Crystal record: Hf5Zr3S4 (Cm)

Hf5Zr3S4 was modelled from Hf2S (P63/mmc) by replacing 37.5% of the Hf by Zr in an ordered pattern.

How was it computed?
Structure relaxed by r2SCAN in the program VASP. Relaxed separately: PBEsol (VASP) and the machine-learned potential PET-OMat-S.

Computing times, on virtual CPUs of a shared Intel Xeon server
Method | k-points | One run
r2SCAN (VASP) | 10×10×10 | 6.6 min on 16 CPUs
PBEsol (VASP) | 10×10×10 | 3.6 min on 16 CPUs
PET-OMat-S | n/a | under 1 s on 1 CPU
One run is the wall time to compute the 12-atom cell from scratch, at fixed geometry with those k-points, plus any analysis of its bands, orbitals and charges, which differs between methods.

The formation energy's elemental references include the S8 molecule. The density of states is a broadened average over interpolated bands, and can be 20% or more from the value at the Fermi level itself. A review of the runs doubts the density of states, as the average over energy may be far from the value at the Fermi level itself, and can even change the other way.

What does the calculation predict?
Property | r2SCAN | PBEsol | PET-OMat-S
Formation energy (eV/atom) | −1.204 | −1.131 | −1.049
Volume per atom (Å³) | 19.68 | 19.15 | 19.80
Bulk modulus (GPa) | n/a | n/a | 123
Density of states within 0.4 eV of E_F (states/eV per atom) | 0.45 | 0.50 | n/a

It has no band gap in r2SCAN, and the states at the Fermi level are mainly Hf d and Zr d.

What is known of its stability?
At 0 K, PET-OMat-S finds no imaginary vibration in a supercell of 24 atoms.

Where are the atoms?
The crystal is monoclinic (Cm). Its primitive cell in POSCAR format:
Hf5Zr3S4
1.0
-3.3985 0 0
0 5.8937 0.0007
1.6993 -2.9483 -11.7932
S Zr Hf
4 3 5
Direct
0.8745 0.8737 0.749
0.374 0.3753 0.748
0.626 0.6265 0.252
0.1248 0.1241 0.2496
0.9493 0.2819 0.8986
0.0505 0.7175 0.1011
0.6999 0.3663 0.3997
0.4489 0.7829 0.8978
0.5511 0.2172 0.1021
0.2001 0.867 0.4001
0.8003 0.1329 0.6007
0.3007 0.6346 0.6013